Relaxed structures: MgHfZn

Films of MgHfZn with (100) faces were cut to different thicknesses. Each has the bulk's composition, and bare surfaces. The in-plane lattice was held at the bulk's, and all atoms relaxed.

MgHfZn (P4/nmm), relaxed in BEEF-vdW (VASP):
{"group": "P4/nmm", "origin": 2, "cell": {"a": 3.3, "c": 10.813}, "sites": [["Hf", "2c", 0.25, 0.25, 0.594], ["Mg", "2c", 0.25, 0.25, 0.9037], ["Zn", "2c", 0.25, 0.25, 0.2446]]}

The (100) surface of MgHfZn (P4/nmm), 4.8 Å film, relaxed in r2SCAN (our DFT code):
9
Lattice="3.2764 0 0 0 10.7076 0 0 0 16.2127" pbc="T T F"
Zn 0 2.825 6.464
Mg 0 9.605 6.497
Hf 0 6.252 6.598
Mg 1.638 1.06 8.106
Hf 1.638 4.351 8.106
Zn 1.638 8.011 8.106
Hf 0 6.252 9.614
Zn 0 2.825 9.748
Mg 0 9.605 9.716

The (100) surface of MgHfZn (P4/nmm), 4.8 Å film, relaxed in PBEsol (our DFT code):
9
Lattice="3.2294 0 0 0 10.8171 0 0 0 16.2127" pbc="T T F"
Zn 0 2.916 6.428
Mg 0 9.679 6.512
Hf 0 6.286 6.618
Mg 1.615 1.107 8.106
Hf 1.615 4.385 8.106
Zn 1.615 8.051 8.106
Hf 0 6.286 9.595
Mg 0 9.679 9.7
Zn 0 2.916 9.785

The (100) surface of MgHfZn (P4/nmm), 4.8 Å film, relaxed in BEEF-vdW (VASP):
9
Lattice="3.2988 0 0 0 10.8187 0 0 0 16.2127" pbc="T T F"
Zn 0 2.888 6.348
Mg 0 9.711 6.449
Hf 0 6.29 6.601
Mg 1.649 1.064 8.106
Hf 1.649 4.374 8.106
Zn 1.649 8.096 8.106
Hf 0 6.29 9.611
Mg 0 9.711 9.764
Zn 0 2.888 9.865

The (100) surface of MgHfZn (P4/nmm), 6.4 Å film, relaxed in r2SCAN (our DFT code):
12
Lattice="3.2764 0 0 0 10.7076 0 0 0 17.8191" pbc="T T F"
Mg 0 9.678 6.388
Zn 0 2.933 6.464
Hf 0 6.084 6.56
Zn 1.638 8.076 7.803
Mg 1.638 1.067 8.037
Hf 1.638 4.264 8.242
Hf 0 6.444 9.577
Mg 0 9.641 9.782
Zn 0 2.631 10.016
Hf 1.638 4.623 11.259
Mg 1.638 1.03 11.431
Zn 1.638 7.774 11.355

The (100) surface of MgHfZn (P4/nmm), 6.4 Å film, relaxed in PBEsol (our DFT code):
12
Lattice="3.2294 0 0 0 10.8171 0 0 0 17.8191" pbc="T T F"
Zn 0 3.044 6.442
Mg 0 9.789 6.389
Hf 0 6.113 6.597
Zn 1.615 8.136 7.784
Mg 1.615 1.111 8.027
Hf 1.615 4.297 8.276
Hf 0 6.52 9.543
Mg 0 9.707 9.792
Zn 0 2.681 10.035
Hf 1.615 4.704 11.222
Mg 1.615 1.028 11.431
Zn 1.615 7.773 11.377

The (100) surface of MgHfZn (P4/nmm), 6.4 Å film, relaxed in BEEF-vdW (VASP):
12
Lattice="3.2988 0 0 0 10.8187 0 0 0 17.8191" pbc="T T F"
Mg 0 9.808 6.281
Zn 0 3.028 6.35
Hf 0 6.158 6.577
Zn 1.649 8.215 7.806
Mg 1.649 1.056 7.991
Hf 1.649 4.306 8.253
Hf 0 6.512 9.566
Mg 0 9.763 9.828
Zn 0 2.603 10.013
Hf 1.649 4.661 11.242
Mg 1.649 1.011 11.538
Zn 1.649 7.79 11.469

The (100) surface of MgHfZn (P4/nmm), 8.0 Å film, relaxed in r2SCAN (our DFT code):
15
Lattice="3.2764 0 0 0 10.7076 0 0 0 19.4254" pbc="T T F"
Zn 0 3.076 6.349
Mg 0 9.47 6.348
Hf 0 6.137 6.616
Mg 1.638 1.077 7.654
Zn 1.638 8.084 7.993
Hf 1.638 4.293 8.203
Zn 0 2.254 9.713
Hf 0 6.5 9.713
Mg 0 9.881 9.713
Hf 1.638 4.293 11.223
Zn 1.638 8.084 11.432
Mg 1.638 1.077 11.771
Hf 0 6.137 12.81
Zn 0 3.076 13.076
Mg 0 9.47 13.077

The (100) surface of MgHfZn (P4/nmm), 8.0 Å film, relaxed in PBEsol (our DFT code):
15
Lattice="3.2294 0 0 0 10.8171 0 0 0 19.4254" pbc="T T F"
Zn 0 3.185 6.307
Mg 0 9.556 6.373
Hf 0 6.177 6.695
Mg 1.615 1.117 7.596
Zn 1.615 8.153 8.029
Hf 1.615 4.293 8.229
Zn 0 2.25 9.713
Hf 0 6.53 9.713
Mg 0 10.015 9.713
Hf 1.615 4.293 11.197
Zn 1.615 8.153 11.397
Mg 1.615 1.117 11.829
Hf 0 6.177 12.73
Zn 0 3.185 13.118
Mg 0 9.556 13.053

The (100) surface of MgHfZn (P4/nmm), 8.0 Å film, relaxed in BEEF-vdW (VASP):
15
Lattice="3.2988 0 0 0 10.8187 0 0 0 19.4254" pbc="T T F"
Zn 0 3.156 6.22
Mg 0 9.557 6.246
Hf 0 6.196 6.628
Mg 1.649 1.068 7.569
Zn 1.649 8.196 8.006
Hf 1.649 4.314 8.197
Zn 0 2.233 9.713
Hf 0 6.532 9.713
Mg 0 10.029 9.713
Hf 1.649 4.314 11.228
Zn 1.649 8.196 11.419
Mg 1.649 1.068 11.857
Hf 0 6.196 12.798
Zn 0 3.156 13.205
Mg 0 9.557 13.179

The (100) surface of MgHfZn (P4/nmm), 9.6 Å film, relaxed in r2SCAN (our DFT code):
18
Lattice="3.2764 0 0 0 10.7076 0 0 0 21.0318" pbc="T T F"
Mg 0 9.459 6.319
Zn 0 3.169 6.367
Hf 0 6.144 6.632
Mg 1.638 1.133 7.598
Zn 1.638 8.044 7.975
Hf 1.638 4.328 8.259
Mg 0 9.874 9.509
Zn 0 2.282 9.721
Hf 0 6.491 9.741
Hf 1.638 4.216 11.291
Zn 1.638 8.426 11.31
Mg 1.638 0.834 11.523
Hf 0 6.38 12.773
Zn 0 2.663 13.057
Mg 0 9.575 13.434
Hf 1.638 4.563 14.4
Mg 1.638 1.249 14.713
Zn 1.638 7.538 14.664

The (100) surface of MgHfZn (P4/nmm), 9.6 Å film, relaxed in PBEsol (our DFT code):
18
Lattice="3.2294 0 0 0 10.8171 0 0 0 21.0318" pbc="T T F"
Mg 0 9.547 6.332
Zn 0 3.273 6.376
Hf 0 6.21 6.724
Mg 1.615 1.182 7.558
Zn 1.615 8.145 8.032
Hf 1.615 4.36 8.311
Mg 0 10.016 9.499
Zn 0 2.294 9.741
Hf 0 6.56 9.751
Hf 1.615 4.257 11.281
Zn 1.615 8.523 11.291
Mg 1.615 0.801 11.533
Hf 0 6.457 12.721
Zn 0 2.672 13
Mg 0 9.635 13.474
Hf 1.615 4.607 14.308
Mg 1.615 1.27 14.7
Zn 1.615 7.544 14.656

The (100) surface of MgHfZn (P4/nmm), 9.6 Å film, relaxed in BEEF-vdW (VASP):
18
Lattice="3.2988 0 0 0 10.8187 0 0 0 21.0318" pbc="T T F"
Zn 0 3.248 6.241
Mg 0 9.573 6.221
Hf 0 6.223 6.636
Mg 1.649 1.145 7.51
Zn 1.649 8.166 7.979
Hf 1.649 4.366 8.243
Mg 0 10.027 9.479
Zn 0 2.281 9.714
Hf 0 6.536 9.731
Hf 1.649 4.282 11.301
Zn 1.649 8.537 11.318
Mg 1.649 0.792 11.552
Hf 0 6.452 12.789
Zn 0 2.652 13.053
Mg 0 9.673 13.522
Hf 1.649 4.596 14.396
Mg 1.649 1.246 14.81
Zn 1.649 7.571 14.791
